Relaxed structures: TaGe2

A uniaxial stress strained TaGe2 along [100]. Positive strain is tensile. The atoms and the rest of the lattice relaxed, so that the only stress is the imposed one.

TaGe2 (Pnma), +0.5% uniaxial strain along [100], relaxed in r2SCAN:
{"group": "Pnma", "cell": {"a": 6.516, "b": 3.479, "c": 8.934}, "sites": [["Ge", "4c", 0.0789, 0.25, 0.1308], ["Ge", "4c", 0.1297, 0.25, 0.5433], ["Ta", "4c", 0.2447, 0.25, 0.8286]]}

TaGe2 (Pnma), +0.5% uniaxial strain along [100], relaxed in PBEsol:
{"group": "Pnma", "cell": {"a": 6.494, "b": 3.451, "c": 8.899}, "sites": [["Ge", "4c", 0.0759, 0.25, 0.1305], ["Ge", "4c", 0.1303, 0.25, 0.5438], ["Ta", "4c", 0.2456, 0.25, 0.8283]]}

TaGe2 (Pnma), +1% uniaxial strain along [100], relaxed in r2SCAN:
{"group": "Pnma", "cell": {"a": 6.549, "b": 3.472, "c": 8.928}, "sites": [["Ge", "4c", 0.0784, 0.25, 0.1306], ["Ge", "4c", 0.1294, 0.25, 0.5435], ["Ta", "4c", 0.2448, 0.25, 0.8287]]}

TaGe2 (Pnma), +1% uniaxial strain along [100], relaxed in PBEsol:
{"group": "Pnma", "cell": {"a": 6.526, "b": 3.445, "c": 8.893}, "sites": [["Ge", "4c", 0.0754, 0.25, 0.1303], ["Ge", "4c", 0.1299, 0.25, 0.5441], ["Ta", "4c", 0.2457, 0.25, 0.8284]]}

TaGe2 (Pnma), +1.5% uniaxial strain along [100], relaxed in r2SCAN:
{"group": "Pnma", "cell": {"a": 6.581, "b": 3.467, "c": 8.922}, "sites": [["Ge", "4c", 0.0779, 0.25, 0.1304], ["Ge", "4c", 0.129, 0.25, 0.5438], ["Ta", "4c", 0.2449, 0.25, 0.8289]]}

TaGe2 (Pnma), +1.5% uniaxial strain along [100], relaxed in PBEsol:
{"group": "Pnma", "cell": {"a": 6.558, "b": 3.438, "c": 8.887}, "sites": [["Ge", "4c", 0.0748, 0.25, 0.1302], ["Ge", "4c", 0.1296, 0.25, 0.5443], ["Ta", "4c", 0.2458, 0.25, 0.8286]]}

TaGe2 (Pnma), +1.5% uniaxial strain along [100], other dimensions held, relaxed in r2SCAN:
{"group": "Pnma", "cell": {"a": 6.581, "b": 3.486, "c": 8.94}, "sites": [["Ge", "4c", 0.0783, 0.25, 0.1311], ["Ge", "4c", 0.1292, 0.25, 0.5435], ["Ta", "4c", 0.2447, 0.25, 0.829]]}

TaGe2 (Pnma), +1.5% uniaxial strain along [100], other dimensions held, relaxed in PBEsol:
{"group": "Pnma", "cell": {"a": 6.558, "b": 3.459, "c": 8.904}, "sites": [["Ge", "4c", 0.0753, 0.25, 0.1309], ["Ge", "4c", 0.1298, 0.25, 0.544], ["Ta", "4c", 0.2455, 0.25, 0.8287]]}
